Relaxed structures: NbSnS4

In NbSnS4, a fraction x of the Sn atoms was replaced by Ti. Every composition used one cell of 12 atoms with 2 of these sites, and the atoms and the lattice relaxed.

NbSnS4 (C2/m), relaxed in rVV10 (our DFT code):
{"group": "C2/m", "cell": {"a": 13.092, "b": 3.613, "c": 6.59, "beta": 120.21}, "sites": [["Nb", "2d", 0, 0.5, 0.5], ["S", "4i", 0.127, 0, 0.4728], ["S", "4i", 0.1283, 0.5, 0.9345], ["Sn", "2a", 0, 0, 0]]}

NbSnS4 (C2/m), relaxed in vdW-DF2 (VASP):
{"group": "C2/m", "cell": {"a": 13.521, "b": 3.72, "c": 6.73, "beta": 119.73}, "sites": [["Nb", "2d", 0, 0.5, 0.5], ["S", "4i", 0.1224, 0, 0.4713], ["S", "4i", 0.1238, 0.5, 0.926], ["Sn", "2a", 0, 0, 0]]}

NbSnS4 (C2/m), relaxed in HSE06+D3(BJ) (our DFT code):
{"group": "C2/m", "cell": {"a": 12.737, "b": 3.462, "c": 6.374, "beta": 119.4}, "sites": [["Nb", "2d", 0, 0.5, 0.5], ["S", "4i", 0.1286, 0.5, 0.3134], ["S", "4i", 0.1291, 0, 0.7867], ["Sn", "2a", 0, 0, 0]]}

NbSnS4 (started in C2/m), relaxed in vdW-DF (SIESTA):
{"group": "P-1", "cell": {"a": 3.666, "b": 6.655, "c": 7.072, "alpha": 62.17, "beta": 74.99, "gamma": 90.0}, "sites": [["Nb", "1e", 0.5, 0.5, 0], ["S", "2i", 0.1205, 0.7713, 0.7588], ["S", "2i", 0.3774, 0.6806, 0.2453], ["Sn", "1a", 0, 0, 0]]}

Nb2TiSnS8 (P-1), relaxed in rVV10 (our DFT code):
{"group": "P-1", "cell": {"a": 6.745, "b": 6.772, "c": 7.163, "alpha": 105.44, "beta": 105.31, "gamma": 115.28}, "sites": [["Nb", "1e", 0.5, 0.5, 0], ["Nb", "1h", 0.5, 0.5, 0.5], ["S", "2i", 0.0516, 0.3017, 0.3221], ["S", "2i", 0.0517, 0.3013, 0.8551], ["S", "2i", 0.4573, 0.2045, 0.1651], ["S", "2i", 0.4761, 0.2208, 0.6739], ["Sn", "1b", 0, 0, 0.5], ["Ti", "1a", 0, 0, 0]]}

Nb2TiSnS8 (P-1), relaxed in vdW-DF2 (VASP):
{"group": "P-1", "cell": {"a": 6.96, "b": 6.988, "c": 7.362, "alpha": 105.4, "beta": 105.22, "gamma": 115.7}, "sites": [["Nb", "1e", 0.5, 0.5, 0], ["Nb", "1h", 0.5, 0.5, 0.5], ["S", "2i", 0.0591, 0.2988, 0.3206], ["S", "2i", 0.0594, 0.2979, 0.8588], ["S", "2i", 0.4551, 0.211, 0.1662], ["S", "2i", 0.4754, 0.2304, 0.676], ["Sn", "1b", 0, 0, 0.5], ["Ti", "1a", 0, 0, 0]]}

Nb2TiSnS8 (P-1), relaxed in HSE06+D3(BJ) (our DFT code):
{"group": "P-1", "cell": {"a": 6.525, "b": 6.576, "c": 6.892, "alpha": 105.23, "beta": 105.28, "gamma": 115.5}, "sites": [["Nb", "1e", 0.5, 0.5, 0], ["Nb", "1h", 0.5, 0.5, 0.5], ["S", "2i", 0.045, 0.3019, 0.3235], ["S", "2i", 0.045, 0.3017, 0.85], ["S", "2i", 0.4583, 0.1995, 0.1643], ["S", "2i", 0.4739, 0.2119, 0.6714], ["Sn", "1b", 0, 0, 0.5], ["Ti", "1a", 0, 0, 0]]}

Nb2TiSnS8 (P-1), relaxed in vdW-DF (SIESTA):
{"group": "P-1", "cell": {"a": 7.04, "b": 7.076, "c": 7.246, "alpha": 104.98, "beta": 104.78, "gamma": 117.53}, "sites": [["Nb", "1e", 0.5, 0.5, 0], ["Nb", "1h", 0.5, 0.5, 0.5], ["S", "2i", 0.06, 0.2975, 0.3218], ["S", "2i", 0.0602, 0.2969, 0.8578], ["S", "2i", 0.4525, 0.2129, 0.1659], ["S", "2i", 0.4724, 0.2305, 0.6752], ["Sn", "1b", 0, 0, 0.5], ["Ti", "1a", 0, 0, 0]]}

NbTiS4 (P-1), relaxed in r2SCAN+D3(BJ) (our DFT code):
{"group": "P-1", "cell": {"a": 3.376, "b": 5.867, "c": 6.695, "alpha": 115.82, "beta": 104.58, "gamma": 90.0}, "sites": [["Nb", "1e", 0.5, 0.5, 0], ["S", "2i", 0.1283, 0.7996, 0.2569], ["S", "2i", 0.3745, 0.712, 0.7487], ["Ti", "1a", 0, 0, 0]]}

NbTiS4 (P-1), relaxed in rVV10 (our DFT code):
{"group": "P-1", "cell": {"a": 3.418, "b": 5.936, "c": 6.748, "alpha": 115.95, "beta": 104.64, "gamma": 90.0}, "sites": [["Nb", "1e", 0.5, 0.5, 0], ["S", "2i", 0.1291, 0.8006, 0.2587], ["S", "2i", 0.3738, 0.7112, 0.7472], ["Ti", "1a", 0, 0, 0]]}

NbTiS4 (P-1), relaxed in vdW-DF2 (VASP):
{"group": "P-1", "cell": {"a": 3.502, "b": 6.081, "c": 6.97, "alpha": 115.73, "beta": 104.5, "gamma": 90.0}, "sites": [["Nb", "1e", 0.5, 0.5, 0], ["S", "2i", 0.1236, 0.7946, 0.2481], ["S", "2i", 0.3793, 0.7158, 0.7577], ["Ti", "1a", 0, 0, 0]]}

NbTiS4 (P-1), relaxed in HSE06+D3(BJ) (our DFT code):
{"group": "P-1", "cell": {"a": 3.309, "b": 5.758, "c": 6.477, "alpha": 116.15, "beta": 104.75, "gamma": 90.01}, "sites": [["Nb", "1e", 0.5, 0.5, 0], ["S", "2i", 0.1335, 0.8058, 0.2677], ["S", "2i", 0.3692, 0.7075, 0.7379], ["Ti", "1a", 0, 0, 0]]}

NbTiS4 (P-1), relaxed in vdW-DF (SIESTA):
{"group": "P-1", "cell": {"a": 3.456, "b": 6.004, "c": 7.048, "alpha": 64.94, "beta": 75.89, "gamma": 89.99}, "sites": [["Nb", "1e", 0.5, 0.5, 0], ["S", "2i", 0.1217, 0.7924, 0.7552], ["S", "2i", 0.3808, 0.7167, 0.2397], ["Ti", "1a", 0, 0, 0]]}
